Relaxed structures from a DFT study of Ru on Hf's site in HfSiO4 (I41/amd)

They can include metastable forms and reference structures, such as a clean host or a free molecule. Learned potentials proposed many of the starting structures, and made any amorphous part.

A periodic cell (Hf15O64RuSi16, charge -2), relaxed in HSE06:
96
Lattice="6.5812 -6.5812 5.9708 6.5812 6.5812 5.9708 -6.5812 -6.5812 5.9708" pbc="T T T"
O -1.22 -1.649 2.666
O 1.22 -1.649 2.667
Si 0 -1.649 3.729
Hf 3.298 1.645 3.731
O 3.304 -2.861 4.143
O 3.305 -0.437 4.143
O 0 -2.864 4.801
O 0 -0.435 4.802
Hf -0.001 -4.936 5.231
Si 3.328 -1.649 5.236
O -4.497 -4.942 5.637
O 4.497 -4.942 5.636
O 2.078 1.638 5.65
O 4.497 1.644 5.636
O -2.077 -4.936 5.652
O 2.078 -4.937 5.65
O 2.063 -1.649 6.271
O 4.487 -1.649 6.336
Si -3.296 -4.938 6.72
Si 3.296 -4.938 6.719
Hf -0.001 -1.649 6.71
Si 3.296 1.64 6.719
Hf 6.583 4.933 6.711
O 0.001 -6.138 7.149
O 0.001 -3.723 7.119
O 6.581 -3.749 7.133
O 6.581 0.452 7.132
O 6.581 -6.172 7.168
Ru 6.583 -1.649 7.207
O 6.581 2.875 7.169
O -3.297 -6.154 7.79
O 3.297 -6.153 7.79
O -3.293 -3.733 7.799
O 3.293 -3.734 7.799
O 3.293 0.436 7.8
O 3.298 2.855 7.791
Hf -3.281 -8.23 8.214
Hf 3.281 -8.23 8.218
Si 0 -4.92 8.219
Si 6.582 -4.935 8.215
Hf 3.302 -1.649 8.179
Si 6.582 1.638 8.214
O -1.215 -8.231 8.587
O 1.214 -8.231 8.586
O -1.209 -1.65 8.617
O 1.209 -1.65 8.616
O 5.268 -1.65 8.815
O 7.896 -1.65 8.816
O -1.232 -4.877 9.261
O 1.232 -4.877 9.26
O 5.369 -4.935 9.304
O 7.793 -4.935 9.305
O 5.369 1.637 9.304
O 7.793 1.637 9.305
Si 0 -8.231 9.703
Hf 3.282 -4.936 9.708
Si 0 -1.649 9.709
Hf 3.281 1.638 9.709
Hf 9.881 1.638 9.703
Si 6.581 -1.649 9.762
O 3.278 -9.442 10.114
O 3.277 -7.018 10.114
O 3.25 -2.873 10.135
O 9.913 -2.872 10.135
O 3.25 -0.425 10.134
O 9.913 -0.426 10.135
O 0 -9.562 10.561
O 0 -6.898 10.559
O -0.001 -2.864 10.786
O 6.582 -2.869 10.829
O -0.001 -0.434 10.786
O 6.582 -0.429 10.828
Hf 0.002 -11.443 11.21
Si 3.253 -8.23 11.206
Hf 0.002 -5.018 11.208
Hf 6.58 -4.943 11.202
Si 3.277 -1.649 11.19
Si 9.886 -1.649 11.191
O 2.084 -4.938 11.608
O 4.504 -4.943 11.623
O 4.519 -8.23 12.241
O 2.094 -8.23 12.305
O 2.08 -1.649 12.286
O 4.499 -1.649 12.257
O 8.664 -1.649 12.258
O 11.082 -1.649 12.287
Si 3.285 -4.941 12.691
Hf 6.58 -1.65 12.719
O 6.582 -6.157 13.09
O 6.582 -3.742 13.119
O 3.288 -6.146 13.77
O 3.283 -3.725 13.761
Hf 3.279 -8.23 14.146
Si 6.581 -4.959 14.189
O 5.35 -5.001 15.232
O 7.813 -5.001 15.231

A periodic cell (Hf15O64RuSi16, charge -3, net moment 1 μB), relaxed in HSE06:
96
Lattice="6.5812 -6.5812 5.9708 6.5812 6.5812 5.9708 -6.5812 -6.5812 5.9708" pbc="T T T"
O -1.227 -1.61 2.7
O 1.228 -1.61 2.7
Hf 3.296 1.656 3.745
Si 0 -1.608 3.757
O 3.305 -2.866 4.135
O 3.303 -0.429 4.165
O 0.001 -2.816 4.835
O 0 -0.387 4.823
Hf -0.001 -4.903 5.24
Si 3.313 -1.661 5.228
O -4.511 -4.912 5.644
O 4.511 -4.912 5.644
O 4.496 1.69 5.635
O -2.086 -4.921 5.664
O 2.087 -4.921 5.663
O 2.09 1.632 5.653
Ru 6.582 -1.9 6.094
O 4.533 -1.739 6.278
O 2.093 -1.626 6.297
Si -3.303 -4.923 6.729
Si 3.303 -4.922 6.728
Si 3.304 1.637 6.725
Hf 6.583 4.967 6.743
Hf -0.001 -1.544 6.763
O 6.583 -3.75 7.044
O 0.001 -6.092 7.136
O 0 -3.676 7.146
O 6.579 0.573 7.113
O 6.582 -6.155 7.212
O 6.582 2.972 7.213
O -3.315 -6.141 7.797
O 3.315 -6.14 7.797
O -3.292 -3.721 7.811
O 3.292 -3.722 7.81
O 3.398 0.413 7.772
O 3.26 2.846 7.804
Hf -3.26 -8.222 8.228
Hf 3.26 -8.221 8.23
Si 0 -4.89 8.226
Si 6.582 -4.878 8.211
Hf 3.38 -1.644 8.224
Si 6.581 1.699 8.225
O -1.22 -8.136 8.63
O 1.22 -8.136 8.629
O -1.219 -1.624 8.642
O 1.219 -1.624 8.642
O 5.271 -1.659 8.827
O 7.892 -1.658 8.828
O 1.314 1.274 9.22
O -1.228 -4.9 9.276
O 1.229 -4.899 9.275
O 5.366 -4.871 9.292
O 7.797 -4.872 9.293
O 5.371 1.692 9.321
O 7.791 1.691 9.321
O 0.003 -10.063 9.659
Hf 3.286 -4.925 9.719
Si 0.001 -1.628 9.72
Si 6.582 -1.624 9.723
Hf 3.277 1.613 9.701
Hf 9.885 1.613 9.699
Si 0 -8.39 9.766
O 3.276 -9.447 10.106
O 3.279 -7.01 10.136
O 3.243 -2.871 10.155
O 9.921 -2.87 10.155
O 3.289 -0.426 10.166
O 9.875 -0.426 10.166
O 0.003 -6.94 10.668
O 0 -2.847 10.795
O 6.582 -2.824 10.847
O 0 -0.439 10.847
O 6.581 -0.398 10.824
Hf 0 -11.501 11.173
Si 3.269 -8.242 11.199
Si 3.287 -1.651 11.214
Si 9.877 -1.651 11.214
Hf 0.001 -4.981 11.256
Hf 6.581 -4.888 11.262
O 2.085 -4.892 11.607
O 4.492 -4.949 11.624
O 2.048 -8.32 12.248
O 4.489 -8.208 12.267
O 2.087 -1.641 12.307
O 4.499 -1.646 12.289
O 8.664 -1.646 12.289
O 11.076 -1.641 12.307
Si 3.277 -4.944 12.696
Hf 6.581 -1.605 12.729
O 6.582 -6.059 13.106
O 6.582 -3.697 13.106
O 3.184 -6.169 13.743
O 3.321 -3.734 13.775
Hf 3.202 -8.225 14.192
Si 6.582 -4.818 14.321
O 5.268 -5.304 15.191

A periodic cell (Hf15O64RuSi16, charge -4), relaxed in HSE06:
96
Lattice="6.5812 -6.5812 5.9708 6.5812 6.5812 5.9708 -6.5812 -6.5812 5.9708" pbc="T T T"
O -1.232 -1.616 2.701
O 1.233 -1.616 2.703
Hf 3.3 1.649 3.749
Si 0 -1.617 3.751
O 3.301 -2.867 4.13
O 3.307 -0.435 4.169
O 0 -2.829 4.824
O 0.001 -0.398 4.82
Hf -0.001 -4.908 5.235
Si 3.306 -1.669 5.234
O 4.511 -4.884 5.649
O 4.498 1.687 5.631
O -4.51 -4.884 5.651
O -2.083 -4.925 5.671
O 2.085 -4.925 5.669
O 2.096 1.626 5.66
Ru 6.581 -1.951 6.062
O 4.491 -1.758 6.308
O 2.068 -1.63 6.285
Si -3.303 -4.92 6.731
Si 3.305 -4.92 6.73
Si 3.312 1.634 6.726
Hf 6.583 4.992 6.715
Hf -0.001 -1.549 6.766
O 0.002 -6.095 7.133
O 0.001 -3.681 7.143
O 6.581 0.558 7.113
O 6.581 -6.168 7.25
O 6.582 -3.732 7.157
O 6.581 2.972 7.207
O -3.321 -6.144 7.795
O 3.322 -6.143 7.795
O -3.283 -3.73 7.826
O 3.284 -3.731 7.825
O 3.412 0.411 7.769
O 3.276 2.848 7.797
Hf -3.259 -8.224 8.226
Hf 3.26 -8.224 8.231
Si 0 -4.894 8.223
Si 6.582 -4.909 8.249
Hf 3.38 -1.648 8.211
Si 6.582 1.698 8.216
O -1.221 -8.129 8.619
O 1.221 -8.132 8.618
O -1.218 -1.619 8.643
O 1.218 -1.619 8.642
O 5.268 -1.648 8.833
O 7.897 -1.649 8.833
O 1.343 1.296 9.179
O -1.231 -4.898 9.267
O 1.232 -4.898 9.266
O 5.362 -4.895 9.326
O 7.801 -4.895 9.327
O 5.373 1.683 9.316
O 7.79 1.684 9.318
O -0.005 -10.065 9.544
Hf 3.283 -4.931 9.725
Si 0.001 -1.598 9.735
Si 6.582 -1.626 9.721
Hf 3.267 1.61 9.701
Hf 9.897 1.61 9.695
Si 0 -8.401 9.777
O 3.281 -9.449 10.101
O 3.274 -7.015 10.14
O 3.247 -2.875 10.158
O 9.917 -2.874 10.158
O 3.288 -0.424 10.17
O 9.874 -0.425 10.17
O 0 -6.924 10.645
O 0 -2.848 10.784
O 6.582 -2.831 10.836
O 6.582 -0.402 10.825
O 0 -0.421 10.854
Hf 0.002 -11.215 11.239
Si 3.276 -8.25 11.204
Hf 0.002 -5.002 11.249
Si 3.287 -1.652 11.211
Si 9.876 -1.652 11.212
Hf 6.58 -4.9 11.266
O 4.487 -4.957 11.633
O 2.084 -4.894 11.603
O 2.09 -8.34 12.276
O 4.514 -8.211 12.254
O 2.094 -1.647 12.307
O 4.502 -1.649 12.282
O 8.661 -1.649 12.284
O 11.069 -1.647 12.308
Si 3.27 -4.947 12.698
Hf 6.58 -1.614 12.733
O 6.584 -6.069 13.102
O 6.582 -3.712 13.074
O 3.168 -6.172 13.739
O 3.306 -3.732 13.768
Hf 3.202 -8.229 14.177
Si 6.581 -4.82 14.316
O 5.237 -5.29 15.147

A periodic cell (Hf15O64RuSi16, charge -2, net moment 2 μB), relaxed in HSE06:
96
Lattice="6.5812 -6.5812 5.9708 6.5812 6.5812 5.9708 -6.5812 -6.5812 5.9708" pbc="T T T"
O -1.221 -1.65 2.671
O 1.221 -1.649 2.672
Si 0 -1.649 3.733
Hf 3.297 1.646 3.733
O 3.309 -2.859 4.155
O 3.309 -0.439 4.155
O 0 -2.868 4.798
O 0 -0.43 4.798
Hf -0.001 -4.944 5.23
Si 3.312 -1.649 5.251
O -4.494 -4.944 5.638
O 2.077 -4.934 5.649
O 4.494 -4.945 5.636
O 2.077 1.636 5.649
O 4.494 1.646 5.636
O -2.076 -4.934 5.651
O 2.049 -1.649 6.276
O 4.457 -1.649 6.376
Si -3.294 -4.936 6.723
Si 3.294 -4.936 6.722
Hf -0.001 -1.648 6.722
Si 3.294 1.638 6.721
Hf 6.583 4.933 6.72
Ru 6.582 -1.649 6.933
O 6.581 -3.758 7.069
O 0.001 -3.722 7.119
O 6.581 0.46 7.069
O 6.581 -6.171 7.171
O 0.001 -6.139 7.154
O 6.58 2.873 7.171
O -3.296 -6.153 7.795
O 3.296 -6.152 7.795
O -3.288 -3.732 7.805
O 3.289 -3.734 7.805
O 3.289 0.436 7.805
O 3.297 2.854 7.795
Hf -3.281 -8.23 8.215
Hf 3.28 -8.23 8.22
Si 0 -4.919 8.217
Si 6.582 -4.913 8.195
Hf 3.317 -1.649 8.213
Si 6.582 1.615 8.195
O -1.217 -8.231 8.58
O 1.217 -8.23 8.579
O -1.211 -1.649 8.627
O 1.211 -1.65 8.626
O 7.888 -1.651 8.849
O 5.276 -1.647 8.848
O -1.229 -4.876 9.264
O 1.23 -4.876 9.263
O 5.371 -4.912 9.289
O 7.791 -4.911 9.291
O 5.371 1.614 9.289
O 7.791 1.614 9.291
Si 0 -8.23 9.681
Hf 3.284 -4.935 9.71
Si 0.001 -1.649 9.712
Hf 3.283 1.636 9.71
Hf 9.879 1.637 9.704
Si 6.581 -1.649 9.77
O 3.273 -9.441 10.126
O 3.273 -7.02 10.126
O 3.242 -2.874 10.145
O 9.923 -2.873 10.145
O 3.241 -0.424 10.145
O 9.921 -0.425 10.145
O 0 -9.553 10.555
O 0 -6.907 10.555
O -0.001 -2.862 10.792
O 6.58 -2.868 10.849
O 0 -0.437 10.792
O 6.583 -0.43 10.849
Hf 0.002 -11.465 11.195
Si 3.269 -8.23 11.221
Hf 0.002 -4.997 11.196
Hf 6.58 -4.936 11.2
Si 3.274 -1.649 11.199
Si 9.889 -1.649 11.2
O 2.087 -4.935 11.609
O 4.505 -4.946 11.622
O 4.533 -8.23 12.245
O 2.124 -8.23 12.345
O 2.076 -1.649 12.293
O 4.494 -1.648 12.264
O 8.669 -1.65 12.265
O 11.086 -1.649 12.294
Si 3.287 -4.943 12.694
Hf 6.58 -1.65 12.709
O 6.582 -6.157 13.09
O 6.582 -3.741 13.124
O 3.292 -6.147 13.775
O 3.285 -3.726 13.766
Hf 3.265 -8.23 14.179
Si 6.581 -4.96 14.188
O 5.352 -5.002 15.235
O 7.811 -5.003 15.234

A periodic cell (Hf15O64RuSi16, net moment 2 μB), relaxed in HSE06:
96
Lattice="6.5812 -6.5812 5.9708 6.5812 6.5812 5.9708 -6.5812 -6.5812 5.9708" pbc="T T T"
O -1.221 -1.65 2.654
O 1.21 -1.65 2.654
Si -0.005 -1.651 3.72
Hf 3.29 1.639 3.735
O 3.336 -2.861 4.161
O 3.338 -0.439 4.16
O -0.006 -2.857 4.804
O -0.006 -0.446 4.806
Hf -0.005 -4.929 5.235
Si 3.384 -1.65 5.242
O -4.51 -4.948 5.636
O -2.087 -4.935 5.646
O 2.076 -4.934 5.646
O 4.498 -4.949 5.636
O 2.075 1.634 5.646
O 4.498 1.648 5.635
O 2.139 -1.65 6.303
O 4.6 -1.649 6.34
Si -3.305 -4.939 6.718
Si 3.293 -4.939 6.718
Hf -0.006 -1.65 6.689
Si 3.293 1.639 6.718
Hf 6.575 4.932 6.71
O -0.006 -6.134 7.144
O 6.576 -6.111 7.135
O -0.006 -3.711 7.111
O 6.574 -3.668 7.136
Ru 6.571 -1.657 7.093
O 6.574 0.361 7.132
O 6.575 2.809 7.137
O -3.299 -6.148 7.801
O 3.287 -6.148 7.801
O -3.319 -3.721 7.789
O 3.309 -3.721 7.789
O 3.306 0.422 7.789
O 3.29 2.848 7.801
Hf -3.281 -8.231 8.215
Hf 3.27 -8.231 8.214
Si -0.006 -4.912 8.206
Si 6.575 -4.909 8.216
Hf 3.246 -1.65 8.21
Si 6.575 1.601 8.213
O -1.216 -8.238 8.598
O 1.204 -8.238 8.598
O -1.21 -1.651 8.611
O 1.197 -1.651 8.611
O 5.375 -1.647 8.681
O 7.774 -1.648 8.678
O -1.231 -4.868 9.26
O 1.22 -4.867 9.26
O 5.364 -4.919 9.295
O 7.786 -4.918 9.295
O 5.365 1.613 9.294
O 7.786 1.613 9.294
Si -0.005 -8.23 9.707
Hf 3.279 -4.942 9.705
Si -0.007 -1.649 9.708
Hf 3.278 1.643 9.706
Hf 9.872 1.642 9.706
Si 6.576 -1.65 9.797
O 3.235 -9.442 10.132
O 3.232 -7.021 10.131
O 3.292 -2.855 10.113
O 9.858 -2.855 10.113
O 3.289 -0.444 10.113
O 9.86 -0.444 10.113
O -0.005 -9.525 10.632
O -0.005 -6.917 10.603
O -0.006 -2.856 10.786
O 6.575 -2.872 10.818
O -0.006 -0.439 10.783
O 6.576 -0.43 10.821
Hf -0.006 -11.477 11.168
Si 3.187 -8.231 11.214
Hf -0.005 -4.982 11.166
Hf 6.576 -4.953 11.206
Si 3.282 -1.649 11.2
Si 9.868 -1.65 11.199
O 2.072 -4.933 11.606
O 4.494 -4.947 11.617
O 1.973 -8.231 12.313
O 4.433 -8.231 12.273
O 2.072 -1.65 12.274
O 4.498 -1.649 12.269
O 8.653 -1.65 12.269
O 11.078 -1.65 12.273
Si 3.277 -4.942 12.689
Hf 6.576 -1.652 12.742
O 6.576 -6.171 13.086
O 6.576 -3.749 13.109
O 3.265 -6.159 13.76
O 3.279 -3.733 13.771
Hf 3.321 -8.231 14.179
Si 6.576 -4.966 14.177
O 5.352 -5 15.234
O 7.799 -5 15.234

A periodic cell (Hf15O64RuSi16, charge -1, net moment 1 μB), relaxed in HSE06:
96
Lattice="6.5812 -6.5812 5.9708 6.5812 6.5812 5.9708 -6.5812 -6.5812 5.9708" pbc="T T T"
O -1.226 -1.65 2.66
O 1.214 -1.65 2.661
Si -0.006 -1.651 3.722
Hf 3.291 1.64 3.731
O 3.316 -2.861 4.157
O 3.318 -0.439 4.155
O -0.006 -2.86 4.803
O -0.006 -0.443 4.805
Hf -0.007 -4.931 5.23
Si 3.355 -1.649 5.244
O -4.503 -4.956 5.634
O 4.49 -4.956 5.632
O -2.082 -4.936 5.649
O 2.071 -4.936 5.647
O 2.071 1.636 5.648
O 4.49 1.657 5.631
O 2.099 -1.649 6.292
O 4.539 -1.648 6.344
Si -3.302 -4.941 6.719
Si 3.29 -4.941 6.717
Hf -0.007 -1.65 6.701
Si 3.29 1.641 6.717
Hf 6.577 4.931 6.706
O -0.005 -6.138 7.146
O -0.005 -3.717 7.115
O 6.574 -3.73 7.122
Ru 6.576 -1.658 7.082
O 6.574 0.422 7.115
O 6.575 -6.156 7.154
O 6.575 2.852 7.155
O -3.299 -6.154 7.796
O 3.288 -6.152 7.796
O -3.31 -3.728 7.793
O 3.299 -3.729 7.793
O 3.296 0.431 7.794
O 3.29 2.853 7.796
Hf -3.285 -8.231 8.216
Hf 3.272 -8.231 8.22
Si -0.006 -4.918 8.213
Si 6.576 -4.927 8.21
Hf 3.279 -1.649 8.192
Si 6.576 1.618 8.206
O -1.219 -8.238 8.594
O 1.207 -8.238 8.593
O -1.216 -1.651 8.616
O 1.204 -1.651 8.615
O 5.357 -1.649 8.704
O 7.794 -1.649 8.704
O -1.234 -4.874 9.261
O 1.223 -4.874 9.26
O 5.364 -4.931 9.298
O 7.786 -4.931 9.299
O 5.364 1.625 9.296
O 7.786 1.625 9.297
Si -0.006 -8.23 9.704
Hf 3.278 -4.94 9.707
Si -0.006 -1.649 9.707
Hf 3.278 1.641 9.707
Hf 9.872 1.642 9.701
Si 6.576 -1.651 9.782
O 3.254 -9.443 10.127
O 3.252 -7.019 10.126
O 3.288 -2.861 10.115
O 9.863 -2.86 10.116
O 3.286 -0.438 10.115
O 9.865 -0.439 10.116
O -0.006 -9.53 10.618
O -0.006 -6.91 10.586
O -0.007 -2.861 10.784
O 6.576 -2.871 10.823
O -0.007 -0.435 10.781
O 6.576 -0.432 10.825
Hf -0.004 -11.46 11.194
Si 3.215 -8.23 11.214
Hf -0.004 -4.999 11.193
Hf 6.574 -4.953 11.202
Si 3.282 -1.649 11.193
Si 9.869 -1.649 11.193
O 2.079 -4.925 11.604
O 4.499 -4.945 11.62
O 2.031 -8.229 12.314
O 4.471 -8.231 12.261
O 2.076 -1.65 12.273
O 4.497 -1.649 12.265
O 8.654 -1.65 12.266
O 11.075 -1.65 12.275
Si 3.28 -4.94 12.689
Hf 6.574 -1.652 12.734
O 6.576 -6.165 13.09
O 6.576 -3.745 13.113
O 3.274 -6.152 13.764
O 3.279 -3.727 13.767
Hf 3.291 -8.23 14.158
Si 6.575 -4.961 14.184
O 5.349 -4.993 15.235
O 7.802 -4.993 15.235

A periodic cell (Hf15O64RuSi16, charge -1, net moment 3 μB), relaxed in HSE06:
96
Lattice="6.5812 -6.5812 5.9708 6.5812 6.5812 5.9708 -6.5812 -6.5812 5.9708" pbc="T T T"
O -1.222 -1.65 2.664
O 1.21 -1.65 2.665
Si -0.006 -1.65 3.735
Hf 3.288 1.644 3.731
O 3.311 -2.861 4.156
O 3.311 -0.439 4.156
O -0.006 -2.866 4.805
O -0.006 -0.434 4.805
Hf -0.007 -4.947 5.225
Si 3.324 -1.65 5.244
O -4.505 -4.943 5.641
O -2.083 -4.937 5.646
O 2.072 -4.937 5.644
O 4.492 -4.944 5.639
O 2.072 1.637 5.644
O 4.492 1.644 5.639
O 2.083 -1.65 6.292
O 4.505 -1.65 6.356
Si -3.298 -4.939 6.722
Si 3.286 -4.939 6.72
Ru 6.577 -1.65 6.727
Hf -0.007 -1.649 6.718
Si 3.286 1.639 6.72
Hf 6.578 4.932 6.723
O -0.005 -6.144 7.143
O 6.575 -6.14 7.149
O -0.005 -3.724 7.124
O 6.575 -3.717 7.087
O 6.575 0.417 7.087
O 6.575 2.841 7.149
O -3.3 -6.155 7.796
O 3.288 -6.153 7.796
O -3.293 -3.731 7.801
O 3.281 -3.733 7.801
O 3.282 0.433 7.801
O 3.289 2.853 7.796
Hf -3.29 -8.231 8.214
Hf 3.277 -8.231 8.219
Si -0.006 -4.928 8.211
Si 6.576 -4.9 8.198
Hf 3.31 -1.65 8.222
Si 6.576 1.6 8.198
O -1.22 -8.232 8.594
O 1.208 -8.231 8.593
O -1.217 -1.65 8.624
O 1.205 -1.651 8.623
O 5.309 -1.65 8.751
O 7.843 -1.65 8.752
O -1.225 -4.907 9.276
O 1.214 -4.907 9.275
O 5.364 -4.913 9.284
O 7.786 -4.913 9.286
O 5.364 1.614 9.284
O 7.786 1.613 9.286
Si -0.006 -8.231 9.681
Hf 3.281 -4.937 9.709
Si -0.005 -1.65 9.707
Si 6.575 -1.65 9.733
Hf 3.28 1.637 9.709
Hf 9.87 1.637 9.702
O 3.259 -9.443 10.127
O 3.259 -7.019 10.127
O 3.254 -2.87 10.136
O 9.898 -2.869 10.136
O 3.254 -0.43 10.136
O 9.898 -0.431 10.136
O -0.006 -9.499 10.66
O -0.006 -6.962 10.659
O -0.007 -2.861 10.789
O 6.576 -2.864 10.819
O -0.007 -0.439 10.789
O 6.576 -0.436 10.819
Hf -0.003 -11.495 11.192
Si 3.245 -8.231 11.213
Hf -0.003 -4.968 11.192
Hf 6.574 -4.934 11.195
Si 3.272 -1.65 11.2
Si 9.879 -1.65 11.201
O 2.077 -4.938 11.612
O 4.498 -4.944 11.616
O 2.064 -8.231 12.325
O 4.487 -8.231 12.261
O 2.068 -1.65 12.286
O 4.489 -1.65 12.269
O 8.662 -1.65 12.271
O 11.083 -1.65 12.288
Si 3.283 -4.942 12.692
Hf 6.574 -1.65 12.693
O 6.576 -6.157 13.095
O 6.576 -3.737 13.113
O 3.288 -6.15 13.772
O 3.281 -3.726 13.767
Hf 3.26 -8.231 14.187
Si 6.575 -4.953 14.182
O 5.356 -4.973 15.247
O 7.795 -4.973 15.246

A periodic cell (Hf15O64RuSi16, charge +2, net moment 2 μB), relaxed in DD-RSH-CAM:
96
Lattice="6.5812 -6.5812 5.9708 6.5812 6.5812 5.9708 -6.5812 -6.5812 5.9708" pbc="T T T"
O 1.204 -1.644 2.65
O -1.204 -1.644 2.65
Si 0 -1.641 3.725
Hf 3.283 1.642 3.732
O 3.365 -2.85 4.16
O 3.349 -0.437 4.163
O 0 -2.835 4.819
O 0 -0.443 4.808
Hf 0.002 -4.926 5.235
Si 3.394 -1.643 5.219
O -4.496 -4.948 5.638
O -2.085 -4.93 5.639
O 2.086 -4.93 5.64
O 4.497 -4.948 5.639
O 2.094 1.642 5.634
O 4.512 1.64 5.648
O 2.203 -1.648 6.314
O 4.665 -1.639 6.322
Si -3.292 -4.935 6.716
Si 3.293 -4.936 6.716
Hf 0.001 -1.644 6.686
Si 3.296 1.642 6.718
Hf 6.58 4.963 6.728
Ru 6.581 -1.546 6.834
O 0 -6.136 7.116
O 6.582 -6.048 7.126
O 0 -3.718 7.146
O 6.582 -3.586 7.113
O 6.582 0.353 7.143
O 6.582 2.783 7.111
O -3.292 -6.135 7.802
O 3.292 -6.136 7.802
O -3.295 -3.721 7.788
O 3.296 -3.72 7.787
O 3.314 0.423 7.782
O 3.288 2.845 7.799
Hf -3.281 -8.226 8.21
Hf 3.282 -8.226 8.206
Si 0.001 -4.943 8.202
Si 6.581 -4.839 8.2
Hf 3.226 -1.647 8.233
Si 6.582 1.63 8.234
O 5.447 -1.624 8.52
O 7.716 -1.623 8.52
O -1.196 -8.192 8.649
O 1.197 -8.195 8.65
O -1.194 -1.644 8.612
O 1.195 -1.644 8.612
O -1.192 -4.967 9.298
O 1.192 -4.966 9.299
O 5.378 -4.879 9.275
O 7.785 -4.879 9.275
O 5.372 1.627 9.283
O 7.791 1.627 9.283
Si 0 -8.305 9.721
Hf 3.299 -4.94 9.699
Si 0 -1.646 9.701
Si 6.581 -1.635 9.714
Hf 3.277 1.644 9.703
Hf 9.886 1.644 9.706
O 3.218 -9.431 10.131
O 3.232 -7.018 10.133
O 3.309 -2.841 10.11
O 9.855 -2.841 10.11
O 3.323 -0.457 10.107
O 9.84 -0.457 10.107
O -0.002 -9.553 10.693
O 6.582 -2.842 10.748
O 6.58 -0.43 10.749
O 0 -2.854 10.772
O 0.001 -0.462 10.79
O 0.001 -7.18 10.952
Hf -0.001 -11.541 11.17
Si 3.188 -8.225 11.19
Hf 0 -4.885 11.165
Hf 6.583 -4.937 11.19
Si 3.297 -1.647 11.206
Si 9.866 -1.647 11.206
O 2.07 -4.94 11.618
O 4.488 -4.939 11.604
O 1.916 -8.221 12.293
O 4.379 -8.229 12.286
O 2.083 -1.646 12.268
O 4.503 -1.648 12.28
O 8.659 -1.647 12.279
O 11.081 -1.645 12.267
Si 3.286 -4.94 12.688
Hf 6.583 -1.642 12.714
O 6.582 -6.159 13.078
O 6.581 -3.735 13.105
O 3.268 -6.158 13.752
O 3.294 -3.737 13.77
Hf 3.356 -8.228 14.207
Si 6.582 -4.96 14.165
O 5.372 -4.994 15.233
O 7.791 -4.993 15.234

A periodic cell (Hf15O64RuSi16, charge +1, net moment 3 μB), relaxed in DD-RSH-CAM:
96
Lattice="6.5812 -6.5812 5.9708 6.5812 6.5812 5.9708 -6.5812 -6.5812 5.9708" pbc="T T T"
O -1.209 -1.65 2.642
O 1.198 -1.65 2.641
Si -0.006 -1.65 3.715
Hf 3.291 1.636 3.737
O 3.337 -2.854 4.16
O 3.338 -0.446 4.159
O -0.006 -2.847 4.801
O -0.006 -0.453 4.802
Hf -0.005 -4.925 5.237
Si 3.386 -1.65 5.234
O -4.509 -4.937 5.64
O -2.097 -4.935 5.643
O 2.085 -4.935 5.644
O 4.498 -4.937 5.641
O 2.084 1.634 5.644
O 4.498 1.637 5.641
O 2.159 -1.65 6.304
O 4.611 -1.65 6.332
Si -3.305 -4.937 6.718
Si 3.293 -4.937 6.718
Hf -0.005 -1.649 6.68
Si 3.293 1.637 6.717
Hf 6.574 4.932 6.709
O -0.006 -6.128 7.134
O 6.576 -6.055 7.116
O -0.006 -3.715 7.117
Ru 6.575 -1.649 7.057
O 6.576 2.754 7.117
O 6.576 -3.597 7.192
O 6.576 0.297 7.192
O -3.3 -6.139 7.8
O 3.289 -6.14 7.8
O -3.313 -3.725 7.788
O 3.301 -3.725 7.788
O 3.301 0.425 7.788
O 3.29 2.84 7.799
Hf -3.281 -8.232 8.214
Hf 3.27 -8.232 8.21
Si -0.006 -4.917 8.199
Si 6.575 -4.895 8.229
Hf 3.219 -1.65 8.21
Si 6.575 1.594 8.23
O -1.204 -8.232 8.618
O 1.193 -8.232 8.619
O -1.199 -1.651 8.611
O 1.188 -1.651 8.611
O 5.413 -1.651 8.624
O 7.737 -1.651 8.624
O -1.216 -4.893 9.265
O 1.204 -4.893 9.266
O 5.369 -4.908 9.293
O 7.782 -4.908 9.293
O 5.369 1.608 9.293
O 7.782 1.608 9.293
Si -0.006 -8.231 9.726
Hf 3.278 -4.945 9.705
Si -0.006 -1.65 9.708
Hf 3.277 1.646 9.703
Hf 9.873 1.646 9.706
Si 6.575 -1.65 9.794
O 3.233 -9.434 10.131
O 3.232 -7.028 10.13
O 3.302 -2.845 10.11
O 9.849 -2.846 10.11
O 3.302 -0.454 10.11
O 9.849 -0.454 10.11
O -0.006 -9.494 10.701
O -0.006 -6.963 10.693
O 6.575 -2.868 10.797
O -0.006 -2.85 10.782
O -0.006 -0.449 10.781
O 6.575 -0.433 10.797
Hf -0.007 -11.493 11.149
Hf -0.006 -4.968 11.149
Si 3.184 -8.231 11.205
Hf 6.577 -4.956 11.209
Si 3.287 -1.65 11.201
Si 9.864 -1.65 11.2
O 2.072 -4.944 11.611
O 4.485 -4.947 11.614
O 1.959 -8.231 12.304
O 4.411 -8.231 12.276
O 2.077 -1.65 12.267
O 4.495 -1.649 12.274
O 8.656 -1.649 12.272
O 11.074 -1.65 12.265
Si 3.277 -4.944 12.688
Hf 6.577 -1.651 12.753
O 6.575 -6.167 13.089
O 6.575 -3.754 13.104
O 3.269 -6.156 13.759
O 3.28 -3.742 13.77
Hf 3.35 -8.231 14.184
Si 6.576 -4.963 14.17
O 5.366 -4.984 15.237
O 7.785 -4.984 15.237
